Relaxed structures: SnGeSe2

In SnGeSe2, every Sn atom was replaced by Cu or Pb. Each began in the structure of SnGeSe2, and the atoms and the lattice relaxed within its symmetry.

CuGeSe2 (R-3m), unstable to distortion according to a learned potential, relaxed in PBEsol (Quantum ESPRESSO):
{"group": "R-3m", "cell": {"a": 3.732, "c": 36.527}, "sites": [["Cu", "6c", 0, 0, 0.3707], ["Ge", "6c", 0, 0, 0.1206], ["Se", "3a", 0, 0, 0], ["Se", "3b", 0, 0, 0.5], ["Se", "6c", 0, 0, 0.2565]]}

PbGeSe2 (R-3m), unstable to distortion according to a learned potential, relaxed in r2SCAN (VASP):
{"group": "R-3m", "cell": {"a": 4.156, "c": 41.239}, "sites": [["Ge", "6c", 0, 0, 0.1291], ["Pb", "6c", 0, 0, 0.379], ["Se", "3a", 0, 0, 0], ["Se", "3b", 0, 0, 0.5], ["Se", "6c", 0, 0, 0.2417]]}

PbGeSe2 (R-3m), unstable to distortion according to a learned potential, relaxed in PBEsol (Quantum ESPRESSO):
{"group": "R-3m", "cell": {"a": 4.102, "c": 40.777}, "sites": [["Ge", "6c", 0, 0, 0.1292], ["Pb", "6c", 0, 0, 0.3791], ["Se", "3a", 0, 0, 0], ["Se", "3b", 0, 0, 0.5], ["Se", "6c", 0, 0, 0.2414]]}

CuGeSe2 (R-3m), held on the lattice of SnGeSe2, relaxed in r2SCAN (VASP):
{"group": "R-3m", "cell": {"a": 4.106, "c": 40.477}, "sites": [["Cu", "6c", 0, 0, 0.3428], ["Ge", "6c", 0, 0, 0.1276], ["Se", "3a", 0, 0, 0], ["Se", "3b", 0, 0, 0.5], ["Se", "6c", 0, 0, 0.2362]]}

CuGeSe2 (R-3m), held on the lattice of SnGeSe2, relaxed in PBEsol (Quantum ESPRESSO):
{"group": "R-3m", "cell": {"a": 4.057, "c": 40.035}, "sites": [["Cu", "6c", 0, 0, 0.3436], ["Ge", "6c", 0, 0, 0.1279], ["Se", "3a", 0, 0, 0], ["Se", "3b", 0, 0, 0.5], ["Se", "6c", 0, 0, 0.2365]]}
